Relaxed structures: Ti3AgCu4

One point defect at a time was put into Ti3AgCu4: Ti vacancy (next to 8 Cu and 4 Ti); Ag vacancy; Cu-on-Ag antisite. The perfect cell has 32 atoms. Its lattice was held, and the atoms relaxed.

Ti3AgCu4 (Pmm2), relaxed in r2SCAN:
{"group": "Pmm2", "cell": {"a": 2.651, "b": 8.982, "c": 4.735}, "sites": [["Ag", "1c", 0.5, 0, 0.1316], ["Cu", "1a", 0, 0, 0.6417], ["Cu", "1d", 0.5, 0.5, 0.1962], ["Cu", "2h", 0.5, 0.2505, 0.8267], ["Ti", "1b", 0, 0.5, 0.7245], ["Ti", "2g", 0, 0.2574, 0.3263]]}

Ti3AgCu4 (Pmm2), relaxed in PBEsol:
{"group": "Pmm2", "cell": {"a": 2.628, "b": 8.923, "c": 4.707}, "sites": [["Ag", "1c", 0.5, 0, 0.134], ["Cu", "1a", 0, 0, 0.6437], ["Cu", "1d", 0.5, 0.5, 0.1934], ["Cu", "2h", 0.5, 0.2503, 0.8276], ["Ti", "1b", 0, 0.5, 0.7197], ["Ti", "2g", 0, 0.2568, 0.327]]}

A neutral Ti vacancy (next to 8 Cu and 4 Ti) in Ti3AgCu4 (Pmm2), 32-atom cell, relaxed in r2SCAN:
{"group": "Amm2", "cell": {"a": 8.982, "b": 10.605, "c": 9.471}, "sites": [["Ag", "4d", 0, 0.1237, 0.9298], ["Ag", "4d", 0, 0.1254, 0.4328], ["Cu", "2a", 0, 0, 0.1748], ["Cu", "2a", 0, 0, 0.6799], ["Cu", "4d", 0, 0.247, 0.1766], ["Cu", "4e", 0.5, 0.117, 0.4041], ["Cu", "4e", 0.5, 0.1394, 0.9203], ["Cu", "8f", 0.2459, 0.1218, 0.5868], ["Cu", "8f", 0.2593, 0.1277, 0.0828], ["Ti", "2b", 0.5, 0, 0.1423], ["Ti", "4c", 0.2545, 0, 0.3351], ["Ti", "4c", 0.2775, 0, 0.8279], ["Ti", "4e", 0.5, 0.2182, 0.6451], ["Ti", "8f", 0.2583, 0.2463, 0.3351]]}

A neutral Ti vacancy (next to 8 Cu and 4 Ti) in Ti3AgCu4 (Pmm2), 32-atom cell, relaxed in PBEsol:
{"group": "Amm2", "cell": {"a": 8.923, "b": 10.513, "c": 9.415}, "sites": [["Ag", "4d", 0, 0.1237, 0.9285], ["Ag", "4d", 0, 0.1254, 0.4307], ["Cu", "2a", 0, 0, 0.1738], ["Cu", "2a", 0, 0, 0.6783], ["Cu", "4d", 0, 0.2477, 0.1753], ["Cu", "4e", 0.5, 0.1177, 0.4063], ["Cu", "4e", 0.5, 0.1378, 0.9217], ["Cu", "8f", 0.246, 0.1221, 0.5858], ["Cu", "8f", 0.2578, 0.1272, 0.0832], ["Ti", "2b", 0.5, 0, 0.1454], ["Ti", "4c", 0.2546, 0, 0.3352], ["Ti", "4c", 0.2764, 0, 0.8274], ["Ti", "4e", 0.5, 0.2192, 0.648], ["Ti", "8f", 0.2578, 0.2473, 0.3349]]}

A neutral Ag vacancy in Ti3AgCu4 (Pmm2), 32-atom cell, relaxed in r2SCAN:
{"group": "Amm2", "cell": {"a": 8.982, "b": 10.605, "c": 9.471}, "sites": [["Ag", "2a", 0, 0, 0.5573], ["Ag", "4d", 0, 0.234, 0.0604], ["Cu", "2b", 0.5, 0, 0.0254], ["Cu", "2b", 0.5, 0, 0.5257], ["Cu", "4c", 0.2459, 0, 0.2137], ["Cu", "4c", 0.2493, 0, 0.7113], ["Cu", "4d", 0, 0.1221, 0.3033], ["Cu", "4d", 0, 0.1244, 0.8013], ["Cu", "4e", 0.5, 0.2492, 0.0263], ["Cu", "8f", 0.25, 0.2485, 0.2119], ["Ti", "4e", 0.5, 0.1248, 0.2621], ["Ti", "4e", 0.5, 0.1253, 0.7646], ["Ti", "8f", 0.2516, 0.1224, 0.9618], ["Ti", "8f", 0.256, 0.1286, 0.4632]]}

A neutral Ag vacancy in Ti3AgCu4 (Pmm2), 32-atom cell, relaxed in PBEsol:
{"group": "Amm2", "cell": {"a": 8.923, "b": 10.513, "c": 9.415}, "sites": [["Ag", "2a", 0, 0, 0.5567], ["Ag", "4d", 0, 0.2336, 0.0593], ["Cu", "2b", 0.5, 0, 0.0269], ["Cu", "2b", 0.5, 0, 0.5271], ["Cu", "4c", 0.2451, 0, 0.2126], ["Cu", "4c", 0.2494, 0, 0.711], ["Cu", "4d", 0, 0.1223, 0.3029], ["Cu", "4d", 0, 0.1248, 0.8003], ["Cu", "4e", 0.5, 0.2493, 0.0276], ["Cu", "8f", 0.2499, 0.2487, 0.2113], ["Ti", "4e", 0.5, 0.1246, 0.2646], ["Ti", "4e", 0.5, 0.1254, 0.7667], ["Ti", "8f", 0.2515, 0.1224, 0.9615], ["Ti", "8f", 0.2551, 0.1284, 0.4625]]}

A neutral Cu-on-Ag antisite in Ti3AgCu4 (Pmm2), 32-atom cell, relaxed in r2SCAN:
{"group": "Amm2", "cell": {"a": 8.982, "b": 10.605, "c": 9.471}, "sites": [["Ag", "2a", 0, 0, 0.5577], ["Ag", "4d", 0, 0.2456, 0.0599], ["Cu", "2a", 0, 0, 0.0589], ["Cu", "2b", 0.5, 0, 0.0246], ["Cu", "2b", 0.5, 0, 0.5282], ["Cu", "4c", 0.2412, 0, 0.2113], ["Cu", "4c", 0.2521, 0, 0.7098], ["Cu", "4d", 0, 0.122, 0.8065], ["Cu", "4d", 0, 0.1224, 0.3], ["Cu", "4e", 0.5, 0.2492, 0.0264], ["Cu", "8f", 0.2504, 0.2497, 0.7124], ["Ti", "4e", 0.5, 0.1223, 0.2612], ["Ti", "4e", 0.5, 0.1273, 0.7647], ["Ti", "8f", 0.2523, 0.121, 0.9636], ["Ti", "8f", 0.2579, 0.1274, 0.4617]]}

A neutral Cu-on-Ag antisite in Ti3AgCu4 (Pmm2), 32-atom cell, relaxed in PBEsol:
{"group": "Amm2", "cell": {"a": 8.923, "b": 10.513, "c": 9.415}, "sites": [["Ag", "2a", 0, 0, 0.5568], ["Ag", "4d", 0, 0.2455, 0.0587], ["Cu", "2a", 0, 0, 0.058], ["Cu", "2b", 0.5, 0, 0.0264], ["Cu", "2b", 0.5, 0, 0.5292], ["Cu", "4c", 0.242, 0, 0.2107], ["Cu", "4c", 0.2516, 0, 0.7096], ["Cu", "4d", 0, 0.1224, 0.8054], ["Cu", "4d", 0, 0.1227, 0.2996], ["Cu", "4e", 0.5, 0.2494, 0.0278], ["Cu", "8f", 0.2503, 0.2497, 0.7118], ["Ti", "4e", 0.5, 0.1228, 0.2638], ["Ti", "4e", 0.5, 0.1268, 0.7669], ["Ti", "8f", 0.2521, 0.1214, 0.9631], ["Ti", "8f", 0.2571, 0.1272, 0.4612]]}
